Relaxed structures: TaMo3Se8

The amount of Bi in TaMo3Se8 was varied, by putting it in place of one Se atom (site 3 of 4) in cells of 48 and 12 atoms. In each cell the atoms and the lattice relaxed.

TaMo3Se8 (P-6m2), relaxed in r2SCAN+D3(BJ) (VASP):
{"group": "P-6m2", "cell": {"a": 3.342, "c": 25.904}, "sites": [["Mo", "1b", 0, 0, 0.5], ["Mo", "2h", "1/3", "2/3", 0.2507], ["Se", "2g", 0, 0, 0.1873], ["Se", "2g", 0, 0, 0.3142], ["Se", "2h", "1/3", "2/3", 0.0655], ["Se", "2h", "1/3", "2/3", 0.4366], ["Ta", "1a", 0, 0, 0]]}

TaMo3Se8 (P-6m2), relaxed in rev-vdW-DF2 (VASP):
{"group": "P-6m2", "cell": {"a": 3.341, "c": 25.896}, "sites": [["Mo", "1b", 0, 0, 0.5], ["Mo", "2h", "1/3", "2/3", 0.2506], ["Se", "2g", 0, 0, 0.1864], ["Se", "2g", 0, 0, 0.3149], ["Se", "2h", "1/3", "2/3", 0.0664], ["Se", "2h", "1/3", "2/3", 0.4358], ["Ta", "1a", 0, 0, 0]]}

Bi substituting for Se (site 3 of 4) in TaMo3Se8 (P-6m2), 3.12% Bi, relaxed in r2SCAN+D3(BJ) (VASP):
{"group": "P3m1", "cell": {"a": 6.69, "c": 26.044}, "sites": [["Bi", "1a", 0, 0, 0.1726], ["Mo", "1a", 0, 0, 0.5009], ["Mo", "1c", "2/3", "1/3", 0.2539], ["Mo", "1c", "2/3", "1/3", 0.7487], ["Mo", "3d", 0, 0.5, 0.5009], ["Mo", "3d", 0.1664, 0.3328, 0.2546], ["Mo", "3d", "1/6", 0.3333, 0.7487], ["Se", "1a", 0, 0, 0.3163], ["Se", "1a", 0, 0, 0.6856], ["Se", "1a", 0, 0, 0.8117], ["Se", "1c", "2/3", "1/3", 0.0632], ["Se", "1c", "2/3", "1/3", 0.4379], ["Se", "1c", "2/3", "1/3", 0.5639], ["Se", "1c", "2/3", "1/3", 0.9327], ["Se", "3d", 0, 0.5, 0.6856], ["Se", "3d", 0.1666, 0.3333, 0.4378], ["Se", "3d", 0.1667, 0.3333, 0.9327], ["Se", "3d", "1/6", 0.3333, 0.5639], ["Se", "3d", 0.1667, 0.3334, 0.0628], ["Se", "3d", 0.5, 0, 0.8117], ["Se", "3d", 0.5001, 0.0002, 0.3172], ["Se", "3d", 0.5006, 0.0011, 0.1911], ["Ta", "1a", 0, 0, 0.9978], ["Ta", "3d", 0.5002, 0.0004, 0.9979]]}

Bi substituting for Se (site 3 of 4) in TaMo3Se8 (P-6m2), 3.12% Bi, relaxed in rev-vdW-DF2 (VASP):
{"group": "P3m1", "cell": {"a": 6.687, "c": 26.076}, "sites": [["Bi", "1a", 0, 0, 0.1713], ["Mo", "1a", 0, 0, 0.501], ["Mo", "1c", "2/3", "1/3", 0.2536], ["Mo", "1c", "2/3", "1/3", 0.7488], ["Mo", "3d", 0, 0.5, 0.501], ["Mo", "3d", 0.1662, 0.3324, 0.2544], ["Mo", "3d", 0.1667, 0.3333, 0.7488], ["Se", "1a", 0, 0, 0.3171], ["Se", "1a", 0, 0, 0.685], ["Se", "1a", 0, 0, 0.8125], ["Se", "1c", "2/3", "1/3", 0.0642], ["Se", "1c", "2/3", "1/3", 0.4373], ["Se", "1c", "2/3", "1/3", 0.5648], ["Se", "1c", "2/3", "1/3", 0.9318], ["Se", "3d", 0, 0.5, 0.8125], ["Se", "3d", 0.0002, 0.5001, 0.3177], ["Se", "3d", 0.1666, 0.3333, 0.4372], ["Se", "3d", 0.1667, 0.3333, 0.9319], ["Se", "3d", 0.1667, 0.3333, 0.5648], ["Se", "3d", 0.1669, 0.3338, 0.0636], ["Se", "3d", 0.5, 0, 0.685], ["Se", "3d", 0.5006, 0.0011, 0.1902], ["Ta", "1a", 0, 0, 0.9978], ["Ta", "3d", 0.5004, 0.0009, 0.9978]]}

Bi substituting for Se (site 3 of 4) in TaMo3Se8 (P-6m2), 12.5% Bi, relaxed in r2SCAN+D3(BJ) (VASP):
12
Lattice="3.3392 0 0 -1.6696 2.8918 0 0 0 26.5567" pbc="T T T"
Se 0 1.928 1.496
Bi 0 0 4.721
Mo 0 1.928 6.985
Se 0 0 8.585
Se 0 1.928 11.76
Mo 0 0 13.404
Se 0 1.928 15.049
Se 0 0 18.224
Mo 0 1.928 19.869
Se 0 0 21.513
Se 0 1.928 24.66
Ta 0 0 26.353

Bi substituting for Se (site 3 of 4) in TaMo3Se8 (P-6m2), 12.5% Bi, relaxed in rev-vdW-DF2 (VASP):
12
Lattice="3.3405 0 0 -1.6702 2.8929 0 0 0 26.5635" pbc="T T T"
Se 0 1.929 1.525
Bi 0 0 4.692
Mo 0 1.929 6.975
Se 0 0 8.598
Se 0 1.929 11.745
Mo 0 0 13.407
Se 0 1.929 15.072
Se 0 0 18.214
Mo 0 1.929 19.877
Se 0 0 21.541
Se 0 1.929 24.65
Ta 0 0 26.367
